Crystal record: Sr3CaAu4P4 (C2/m)

Sr3CaAu4P4 was built from SrAuP (P63/mmc) by replacing 25% of the Sr by Ca in an ordered pattern.

Method
The DFT code relaxed the cell in r2SCAN, with the DFT code's soft PAW datasets, plane waves to 500 eV, Gaussian smearing of 0.02 eV. A copy was also relaxed with PBEsol and the machine-learned potential PET-OMat-S.

Computing times, on virtual CPUs of a shared AMD EPYC server
Method | k-points | One run
r2SCAN | 6×6×6 | 2.4 min on 1 CPU
PBEsol | 6×6×6 | 89 s on 1 CPU
r2SCAN+SOC | 6×6×6 | 96 s on 4 CPUs
HSE06 | 4×4×4 | 69 s on 4 CPUs
PET-OMat-S | n/a | under 1 s on 1 CPU
One run is the wall time to compute the 12-atom cell from scratch, at fixed geometry with those k-points, plus any analysis of its bands, orbitals and charges, which differs between methods. Semilocal runs correct the energies, forces and stresses of HSE06 for a coarse k-mesh, and a single run's time leaves them out.

The formation energy's elemental references include orthorhombic P.

Structure
The crystal is monoclinic (C2/m). Its primitive cell in extended XYZ format, in Å:
12
Lattice="-4.3257 0 0 0 7.4916 0.0012 2.1628 -3.7472 -8.3544" pbc="T T T"
P -2.163 6.252 -2.042
P 0 2.486 -2.065
P 0 -2.507 -6.311
P -2.163 1.259 -6.288
Ca 0 0 0
Sr -2.163 3.746 0.001
Sr -2.163 3.733 -4.175
Sr 0 0.011 -4.178
Au -2.163 -1.273 -6.308
Au 0 2.515 -6.337
Au 0 5.018 -2.045
Au -2.163 1.229 -2.016

Properties
Property | r2SCAN | PBEsol | PET-OMat-S
Formation energy (eV/atom) | −1.039 | −0.943 | −0.908
Volume per atom (Å³) | 22.56 | 21.91 | 23.03
Bulk modulus (GPa) | n/a | 73 | 65
Shear modulus (GPa) | n/a | 39 | 34
Debye temperature from elasticity (K) | n/a | 267 | 250

It has no band gap in r2SCAN. It has none in HSE06 either.

Stability
At 0 K, r2SCAN finds no imaginary vibration at the zone centre. Its r2SCAN energy of mixing from SrAuP and CaAuP in the P63/mmc structure is +5 meV/atom.